YBiAlInN4 (P2/m)

YBiAlInN4 was built from YScIn2N4 (Cmmm; itself made from ScN by substitution) by rearranging the Sc and In atoms into a pattern of space group P2/m, then replacing Sc by Bi, then replacing 50% of the In by Al in an ordered pattern.

How was it computed?
The geometry is from PBEsol (VASP, 520 eV cutoff) under symmetry constraints. Single-point runs followed with r2SCAN (VASP). Values from the machine-learned potential MACE-MPA-0 follow a separate relaxation.

Computing times, on virtual CPUs of a shared server
Method | k-points | One run
PBEsol (VASP) | 7×11×7 | 3.5 min on 2 CPUs
r2SCAN (VASP) | 7×11×7 | 8.3 min on 2 CPUs
MACE-MPA-0 | n/a | under 1 s on 1 CPU
One run is the wall time to compute the 8-atom cell from scratch, at fixed geometry with those k-points, plus any analysis of its bands, orbitals and charges, which differs between methods.

A machine-learned potential finds that this structure, once disturbed, distorts and gains at least 116 meV per atom. Spin-orbit coupling is left out of the properties listed below, though the crystal holds Bi.

Where are the atoms?
data_YBiAlInN4
_symmetry_space_group_name_H-M 'P2/m'
_symmetry_Int_Tables_number 10
_cell_length_a 5.718
_cell_length_b 3.36
_cell_length_c 5.754
_cell_angle_alpha 90
_cell_angle_beta 109.4
_cell_angle_gamma 90
loop_
_atom_site_label
_atom_site_fract_x
_atom_site_fract_y
_atom_site_fract_z
N1 0.2298 0 0.2416
N2 0.2123 0.5 0.7557
Al1 0 0.5 0
Y1 0.5 0.5 0.5
Bi1 0.5 0 0
In1 0 0 0.5

What does the calculation predict?
Property | PBEsol | MACE-MPA-0 | r2SCAN
Band gap (eV) | 0.02 | n/a | 0.34
Formation energy (eV/atom) | −0.391 | −0.299 | n/a
Volume per atom (Å³) | 13.03 | 13.43 | n/a
Bulk modulus (GPa) | n/a | 138 | n/a

Local-orbital LDA in the program SIESTA disagrees on the formation energy, giving −0.777 eV/atom.

What is known of its stability?
At 0 K, MACE-MPA-0 finds it unstable, with imaginary vibration at the zone centre (down to 188i cm⁻¹).